Monoclinic Ta5Pd from first principles

Ta5Pd was derived from Ta5Pt (C2/m) by replacing Pt by Pd.

Method
The DFT code relaxed the cell in r2SCAN, with the DFT code's soft PAW datasets, plane waves to 500 eV, Gaussian smearing of 0.1 eV. A copy was also relaxed with the hybrid HSE06, the machine-learned potential PET-OMAD-S and the hybrid HISS.

Computing times, on virtual CPUs of a shared AMD EPYC server
Method | k-points | One run
r2SCAN | 11×11×6 | 94 s on 1 CPU
r2SCAN+SOC | 11×11×6 | 2.7 min on 2 CPUs
HSE06 | 9×9×5 | 97 s on 6 CPUs
HISS | 9×9×5 | 58 s on 6 CPUs
PET-OMAD-S | n/a | under 1 s on 1 CPU
One run is the wall time to compute the 6-atom cell from scratch, at fixed geometry with those k-points, plus any analysis of its bands, orbitals and charges, which differs between methods.

HSE06 tends to make a metal's bands too wide and its moments too large, so a GGA is often nearer to measurement. HISS tends to make a metal's bands too wide and its moments too large, so a GGA is often nearer to measurement. HISS is a doubly range-separated hybrid on PBE, with exact exchange only at middle range. The density of states is a broadened average over interpolated bands, and can be 20% or more from the value at the Fermi level itself.

Properties
Method | Formation energy (eV/atom) | Volume per atom (Å³) | Bulk modulus (GPa) | Density of states at E_F (states/eV per atom)
r2SCAN | −0.115 | 17.49 | n/a | 0.70
HSE06 | −0.170 | 17.51 | n/a | 0.56
PET-OMAD-S | −0.094 | 17.17 | 194 | n/a
HISS | n/a | 17.45 | n/a | 0.51

It has no band gap in r2SCAN, and the states at the Fermi level are mainly Ta d. It has none in HSE06 or HISS either.

Stability
At 0 K, PET-OMAD-S finds no imaginary vibration in a supercell of 48 atoms.

Structure
data_Ta5Pd
_symmetry_space_group_name_H-M 'C2/m'
_symmetry_Int_Tables_number 12
_cell_length_a 10.337
_cell_length_b 3.35
_cell_length_c 6.397
_cell_angle_alpha 90
_cell_angle_beta 108.69
_cell_angle_gamma 90
loop_
_atom_site_label
_atom_site_fract_x
_atom_site_fract_y
_atom_site_fract_z
Ta1 0 0 0
Ta2 0.667 0 0.3305
Ta3 0.334 0 0.1655
Pd1 0 0 0.5